Relaxed structures: Na2SiO3

In Na2SiO3, one O atom in 18 (4-fold site) was replaced by N, P or Cl. All runs used one cell of 36 atoms, in which the atoms and the lattice relaxed.

Na2SiO3 (Cmc21), relaxed in LDA (VASP):
{"group": "Cmc2_1", "cell": {"a": 10.403, "b": 5.996, "c": 4.734}, "sites": [["Na", "8b", 0.1661, 0.3385, 0.0006], ["O", "4a", 0, 0.0901, 0.8838], ["O", "8b", 0.1317, 0.2911, 0.481], ["Si", "4a", 0, 0.16, 0.5397]]}

N substituting for O (4-fold site) in Na2SiO3 (Cmc21), 1 in 18, spin-polarized, relaxed in LDA (VASP):
36
Lattice="0 6.0024 4.7886 -5.1902 -2.9958 4.7817 5.1902 -2.9958 4.7817" pbc="T T T"
O 0 0.541 0.592
Si 0 0.972 2.216
O 0 -0.522 2.966
Si 0 -0.945 4.596
Si 0 5.042 4.639
Na -3.464 -0.978 4.796
Na 3.464 -0.978 4.796
Na -1.719 2.042 4.775
Na 1.719 2.042 4.775
O -1.369 -1.734 4.869
O 1.369 -1.734 4.869
O 0 0.551 5.339
Si 0 0.947 6.98
Na -1.731 -2.035 7.147
Na 1.731 -2.035 7.147
Na -3.485 0.993 7.16
Na 3.485 0.993 7.16
Na -1.713 3.968 7.179
Na 1.713 3.968 7.179
O -1.37 -4.263 7.307
O 1.37 -4.263 7.307
O -3.823 -1.23 7.269
O 3.823 -1.23 7.269
O -1.372 1.736 7.251
O 1.372 1.736 7.251
O 0 -0.574 7.683
Si 0 -0.949 9.333
Na -1.723 2.064 9.524
Na 1.723 2.064 9.524
O -1.367 -1.754 9.616
O 1.367 -1.754 9.616
O -3.819 1.264 9.702
O 3.819 1.264 9.702
N 0 0.565 10.123
Si 0 0.946 11.79
O 0 -0.533 12.582

P substituting for O (4-fold site) in Na2SiO3 (Cmc21), 1 in 18, spin-polarized, relaxed in LDA (VASP):
36
Lattice="0 6.0929 5.0333 -5.1732 -2.9824 4.9518 5.1732 -2.9824 4.9518" pbc="T T T"
O 0 0.415 0.727
Si 0 0.927 2.338
O 0 -0.523 3.178
Si 0 -0.907 4.835
Na -1.725 2.073 4.919
Na 1.725 2.073 4.919
Si 0 5.046 4.928
O -1.371 -1.67 5.149
O 1.371 -1.67 5.149
Na -3.446 -0.922 5.146
Na 3.446 -0.922 5.146
O 0 0.604 5.561
Si 0 1.003 7.207
Na -3.511 1.032 7.322
Na 3.511 1.032 7.322
Na -1.711 -2.104 7.436
Na 1.711 -2.104 7.436
Na -1.721 4.109 7.396
Na 1.721 4.109 7.396
O -3.814 -1.228 7.523
O 3.814 -1.228 7.523
O -1.38 1.804 7.454
O 1.38 1.804 7.454
O 0 -0.53 7.932
O -1.397 -4.319 7.963
O 1.397 -4.319 7.963
Na -2.051 2.454 9.527
Na 2.051 2.454 9.527
Si 0 -0.945 9.586
O -1.364 -1.727 9.922
O 1.364 -1.727 9.922
O -3.802 1.284 10.143
O 3.802 1.284 10.143
P 0 1.063 10.44
Si 0 1.077 12.612
O 0 -0.502 13.204

Cl substituting for O (4-fold site) in Na2SiO3 (Cmc21), 1 in 18, relaxed in LDA (VASP):
36
Lattice="0 6.1342 4.9831 -5.2512 -3.0043 4.9037 5.2512 -3.0043 4.9037" pbc="T T T"
O 0 0.448 0.665
Si 0 0.958 2.285
O 0 -0.505 3.107
Si 0 -0.931 4.743
Na -1.72 2.081 4.876
Na 1.72 2.081 4.876
Si 0 5.102 4.851
O -1.369 -1.718 5.033
O 1.369 -1.718 5.033
Na -3.443 -0.915 5.066
Na 3.443 -0.915 5.066
O 0 0.563 5.518
Si 0 1.003 7.144
Na -1.79 -2.057 7.297
Na 1.79 -2.057 7.297
Na -3.545 1.032 7.337
Na 3.545 1.032 7.337
O -3.884 -1.231 7.432
O 3.884 -1.231 7.432
O -1.378 1.787 7.433
O 1.378 1.787 7.433
Na -1.725 4.114 7.352
Na 1.725 4.114 7.352
O -1.422 -4.243 7.766
O 1.422 -4.243 7.766
O 0 -0.532 7.904
Si 0 -1.129 9.453
Na -1.99 2.356 9.566
Na 1.99 2.356 9.566
O -1.404 -1.713 9.898
O 1.404 -1.713 9.898
O -3.877 1.305 9.985
O 3.877 1.305 9.985
Cl 0 0.932 10.372
Si 0 1.201 12.627
O 0 -0.409 13.025
